LaGdRu6Sn4 (P6/mmm)

LaGdRu6Sn4 was derived from LaYRu6Sn4 (P6/mmm; itself made from YRu3Si2 by substitution) by replacing Y by Gd.

How was it computed?
PBEsol: plane-wave DFT (VASP), gave the structure
MACE-MPA-0: machine-learned potential, relaxed for itself
r2SCAN: meta-GGA DFT (VASP), at the PBEsol geometry

Computing times, on virtual CPUs of a shared server
Method | k-points | One run
PBEsol (VASP) | 7×7×4 | 30 min on 16 CPUs
r2SCAN (VASP) | 7×7×4 | 23 min on 12 CPUs
MACE-MPA-0 | n/a | under 1 s on 1 CPU
One run is the wall time to compute the 12-atom cell from scratch, at fixed geometry with those k-points, plus any analysis of its bands, orbitals and charges, which differs between methods.

A machine-learned potential finds that this structure, once disturbed, distorts and gains at least 44 meV per atom. The density of states is a broadened average over interpolated bands, and can be 20% or more from the value at the Fermi level itself. PBEsol: Without U the 4f levels lie too near the Fermi level. r2SCAN: Without U the 4f levels lie too near the Fermi level. The spins were started parallel, and another order may lie lower. The k-mesh alone can make changes of about 3% in the density of states, so its trend here is hardly resolved.

Where are the atoms?
data_LaGdRu6Sn4
_symmetry_space_group_name_H-M 'P6/mmm'
_symmetry_Int_Tables_number 191
_cell_length_a 5.695
_cell_length_b 5.695
_cell_length_c 8.272
_cell_angle_alpha 90
_cell_angle_beta 90
_cell_angle_gamma 120
loop_
_atom_site_label
_atom_site_fract_x
_atom_site_fract_y
_atom_site_fract_z
Gd1 0 0 0
Ru1 0 0.5 0.2494
Sn1 0.3333 0.6667 0
Sn2 0.3333 0.6667 0.5
La1 0 0 0.5

What does the calculation predict?
Property | PBEsol | MACE-MPA-0 | r2SCAN
Formation energy (eV/atom) | −0.131 | −0.154 | n/a
Spin moment per atom (μB) | 0.45 | n/a | 0.83
Volume per atom (Å³) | 19.36 | 19.96 | n/a
Density of states within 0.4 eV of E_F (states/eV per atom) | 1.13 | n/a | 0.87

It has no band gap in PBEsol, and the states at the Fermi level are mainly Ru d.

What is known of its stability?
At 0 K, MACE-MPA-0 finds it unstable, with imaginary vibration at the zone centre (down to 77i cm⁻¹).